Crystal record: Cd2YNbO6 (Cc)

Cd2YNbO6 was built from Mg2InVO6 (Cc; itself made from MgSiO3 by substitution) by replacing In by Y, then replacing V by Nb, then replacing Mg by Cd.

We optimised the atoms and lattice with plane-wave r2SCAN in VASP, keeping the symmetry. We then ran the hybrid HSE06@PBE (GPAW) on the result. For comparison we relaxed it with PBE (VASP).

Computing times, on virtual CPUs of a shared server
Method | k-points | One run
r2SCAN (VASP) | 3×3×4 | not given
r2SCAN (GPAW) | 3×3×4 | 11 min on 8 CPUs
PBE (VASP) | 3×3×4 | not given
TPSS (VASP) | 3×3×4 | not given
HSE06@PBE (GPAW) | 2×2×2 | 3.4 min on 6 CPUs
One run is the wall time to compute the 20-atom cell from scratch, at fixed geometry with those k-points, plus any analysis of its bands, orbitals and charges, which differs between methods.

data_Cd2YNbO6
_symmetry_space_group_name_H-M 'Cc'
_symmetry_Int_Tables_number 9
_cell_length_a 12.276
_cell_length_b 8.229
_cell_length_c 6.202
_cell_angle_alpha 90
_cell_angle_beta 109.38
_cell_angle_gamma 90
loop_
_atom_site_label
_atom_site_fract_x
_atom_site_fract_y
_atom_site_fract_z
O1 0.3612 0.0348 0.0197
O2 0.3054 0.6291 0.1922
O3 0.1811 0.2127 0.2839
O4 0.1617 0.5582 0.4661
O5 0.0778 0.1231 0.6363
O6 0.4033 0.3553 0.3846
Cd1 0.4974 0.1699 0.2526
Cd2 0.0023 0.0876 0.2637
Nb1 0.2483 0.4179 0.3199
Y1 0.2614 0.1096 0.6811

Property | Method and value
Band gap (eV) | r2SCAN gives 3.10, HSE06@PBE gives 4.12, PBE gives 2.61
Formation energy (eV/atom) | r2SCAN gives −2.455, PBE gives −2.213
Volume per atom (Å³) | r2SCAN gives 14.77, PBE gives 15.36
Harmonic-mean electron mass (m_e) | r2SCAN gives 0.657, PBE gives 0.630

In r2SCAN the gap is indirect; the valence edge is mainly O p; the conduction edge is mainly Cd s, O s and O p.

At 0 K, the machine-learned potential MACE-MPA-0 finds no imaginary vibration in a supercell of 40 atoms.